Crystal record: Eu4O4SeS (C2/m)

This crystal was built from Eu2O2S (P-3m1) by replacing 50% of the S by Se in an ordered pattern.

PBEsol: plane-wave DFT (our DFT code), gave the structure
SevenNet-l3i5: machine-learned potential, relaxed for itself
r2SCAN: meta-GGA DFT (our DFT code), relaxed for itself

Computing times, on virtual CPUs of a shared AMD EPYC server
Method | k-points | One run
PBEsol (our DFT code) | 8×8×8 | 3.1 min on 2 CPUs
r2SCAN (our DFT code) | 8×8×8 | 88 s on 4 CPUs
MVS (VASP) | 8×8×8 | not given
HSE06 (our DFT code) | 8×8×8 | 3.1 min on 16 CPUs
SevenNet-l3i5 | n/a | under 1 s on 1 CPU
One run is the wall time to compute the 10-atom cell from scratch, at fixed geometry with those k-points, plus any analysis of its bands, orbitals and charges, which differs between methods.

The formation energy's elemental references include the S8 molecule. PBEsol: Without U the 4f levels lie too near the Fermi level. r2SCAN: Without U the 4f levels lie too near the Fermi level. Bulk Eu4O4SeS was computed with parallel spins. At its relaxed geometry under PBEsol, the lower of two antiparallel starts ends about 95 meV per magnetic atom higher, and no other order was tried.

data_Eu4O4SeS
_symmetry_space_group_name_H-M 'C2/m'
_symmetry_Int_Tables_number 12
_cell_length_a 15.114
_cell_length_b 3.854
_cell_length_c 6.679
_cell_angle_alpha 90
_cell_angle_beta 116.22
_cell_angle_gamma 90
loop_
_atom_site_label
_atom_site_fract_x
_atom_site_fract_y
_atom_site_fract_z
O1 0.6851 0 0.0189
O2 0.1856 0 0.5186
Se1 0 0 0
S1 0 0.5 0.5
Eu1 0.1427 0 0.8069
Eu2 0.6435 0 0.3128

Method | Formation energy (eV/atom) | Spin moment per atom (μB) | Volume per atom (Å³) | Bulk modulus (GPa)
PBEsol | −2.687 | 2.40 | 17.45 | 97
SevenNet-l3i5 | −2.439 | n/a | 18.78 | 70
r2SCAN | −2.830 | 2.40 | 18.12 | n/a

It has no band gap in PBEsol, and the states at the Fermi level are mainly Eu f.

At 0 K, PBEsol finds no imaginary vibration at the zone centre. Its PBEsol energy of mixing from Eu2O2S and Eu2O2Se in the P-3m1 structure is +6 meV/atom.